Relaxed structures: Y2Sc3N5

Films of Y2Sc3N5 with (010) faces were cut to different thicknesses. Each has the bulk's composition, and bare surfaces. The in-plane lattice was held at the bulk's, and all atoms relaxed.

The (010) surface of Y2Sc3N5 (Immm), 4.7 Å film, relaxed in PBEsol (Quantum ESPRESSO):
20
Lattice="16.3743 0 0 0 3.2602 0 0 0 15.328" pbc="T T F"
Y 3.307 1.63 6.439
Y 13.068 1.63 6.439
N 1.572 0 6.52
N 14.802 0 6.52
Sc 0 1.63 6.536
N 5.022 0 6.628
N 11.352 0 6.628
N 8.187 0 6.711
Sc 6.606 1.63 6.712
Sc 9.768 1.63 6.712
Sc 1.581 0 8.616
Sc 14.793 0 8.616
N 0 1.63 8.617
N 3.165 1.63 8.7
N 13.209 1.63 8.7
Sc 8.187 0 8.792
N 6.615 1.63 8.808
N 9.759 1.63 8.808
Y 4.881 0 8.889
Y 11.494 0 8.889

The (010) surface of Y2Sc3N5 (Immm), 7.0 Å film, relaxed in PBEsol (Quantum ESPRESSO):
30
Lattice="16.3743 0 0 0 3.2602 0 0 0 17.6561" pbc="T T F"
N 5.021 0 6.523
N 11.354 0 6.523
Y 3.264 1.63 6.464
Y 13.111 1.63 6.464
N 1.563 0 6.626
N 8.187 0 6.635
N 14.811 0 6.626
Sc 6.617 1.63 6.632
Sc 9.758 1.63 6.632
Sc 0 1.63 6.699
Sc 1.624 0 8.828
Y 4.923 0 8.828
Sc 8.187 0 8.828
Y 11.451 0 8.828
Sc 14.75 0 8.828
N 0 1.63 8.828
N 3.196 1.63 8.828
N 6.632 1.63 8.828
N 9.743 1.63 8.828
N 13.178 1.63 8.828
N 1.563 0 11.03
N 8.187 0 11.021
N 14.811 0 11.03
Sc 0 1.63 10.958
Sc 6.617 1.63 11.024
Sc 9.758 1.63 11.024
N 5.021 0 11.133
N 11.354 0 11.133
Y 3.264 1.63 11.192
Y 13.111 1.63 11.192

The (010) surface of Y2Sc3N5 (Immm), 9.3 Å film, relaxed in PBEsol (Quantum ESPRESSO):
40
Lattice="16.3743 0 0 0 3.2602 0 0 0 19.9841" pbc="T T F"
N 5.028 0 6.544
N 11.346 0 6.544
Y 3.277 1.63 6.451
Y 13.097 1.63 6.451
N 1.559 0 6.615
N 14.815 0 6.615
N 8.187 0 6.683
Sc 0 1.63 6.673
Sc 6.631 1.63 6.669
Sc 9.744 1.63 6.669
Sc 1.602 0 8.793
Y 4.942 0 8.837
Y 11.432 0 8.837
Sc 14.772 0 8.793
N 0 1.63 8.812
N 3.189 1.63 8.769
N 13.186 1.63 8.769
Sc 8.187 0 8.898
N 6.635 1.63 8.856
N 9.74 1.63 8.856
N 1.553 0 11.128
N 14.822 0 11.128
Sc 0 1.63 11.086
Y 3.245 1.63 11.147
Y 13.129 1.63 11.147
N 4.999 0 11.215
N 8.187 0 11.172
N 11.376 0 11.215
Sc 6.585 1.63 11.191
Sc 9.789 1.63 11.191
Sc 1.556 0 13.315
Sc 8.187 0 13.312
Sc 14.818 0 13.315
N 0 1.63 13.301
N 3.159 1.63 13.44
N 6.628 1.63 13.369
N 9.746 1.63 13.369
N 13.216 1.63 13.44
Y 4.91 0 13.533
Y 11.464 0 13.533
